Crystal record: Ti3RuRh2 (P4/mmm)

This crystal was modelled from Ti3FeRh2 (P4/mmm) by replacing Fe by Ru.

How was it computed?
Structure relaxed by r2SCAN in the program VASP. Relaxed separately: PBEsol (VASP), the machine-learned potential PET-OMat-S and LDA (GPAW).

Computing times, on virtual CPUs of a shared Intel Xeon server
Method | k-points | One run
r2SCAN (VASP) | 12×12×4 | not given
PBEsol (VASP) | 12×12×4 | not given
LDA (GPAW) | 12×12×4 | 90 s on 6 CPUs
TPSS (VASP) | 12×12×4 | not given
MS-B86bl (VASP) | 12×12×4 | not given
PET-OMat-S | n/a | under 1 s on 1 CPU
One run is the wall time to compute the 6-atom cell from scratch, at fixed geometry with those k-points, plus any analysis of its bands, orbitals and charges, which differs between methods.

Optical values are for the mean permittivity over polarisations, from direct transitions, broadened by 0.1 eV or more, and lack excitons, local fields and phonons. They have a k-mesh of their own (26×26×10), which can leave them a few per cent off. Free electrons have Gaussian fillings of 0.2 eV here, and an assumed damping of 0.1 eV. In tests on known metals, the reflectance of orange or red light was typically 5 points off, but up to 30 in coloured ones such as copper and gold. In tests on known crystals, the index and extinction at 193 nm were typically 0.1 off, and at times 0.6. The density of states is a broadened average over interpolated bands, and can be 20% or more from the value at the Fermi level itself.

Where are the atoms?
The crystal is tetragonal (P4/mmm). Its primitive cell in extended XYZ format, in Å:
6
Lattice="3.1067 0 0 0 3.1067 0 0 0 9.1116" pbc="T T T"
Ti 0 0 0
Ti 0 0 3.058
Ti 0 0 6.053
Ru 1.553 1.553 4.556
Rh 1.553 1.553 1.507
Rh 1.553 1.553 7.605

What is known of its stability?
At 0 K, PET-OMat-S finds no imaginary vibration in a supercell of 24 atoms.

What does the calculation predict?
Formation energy (eV/atom): r2SCAN gives −0.806, PBEsol gives −0.738, PET-OMat-S gives −0.730, LDA gives −0.740
Volume per atom (Å³): r2SCAN gives 14.66, PBEsol gives 14.31, PET-OMat-S gives 14.84, LDA gives 14.01
Reflectance at 589 nm (%): r2SCAN gives 47.8, PBEsol gives 50.2
Refractive index at 589 nm: r2SCAN gives 3.90, PBEsol gives 4.01
Extinction coefficient at 193 nm: r2SCAN gives 2.70, PBEsol gives 2.67
Bulk modulus (GPa): PET-OMat-S gives 186
Density of states at E_F (states/eV per atom): r2SCAN gives 0.96, PBEsol gives 1.01, LDA gives 1.00

It has no band gap in r2SCAN, and the states at the Fermi level are mainly Ti d and Rh d. In GPAW, PBEsol gives a refractive index at 589 nm of 3.62 (while in VASP it gives 4.01).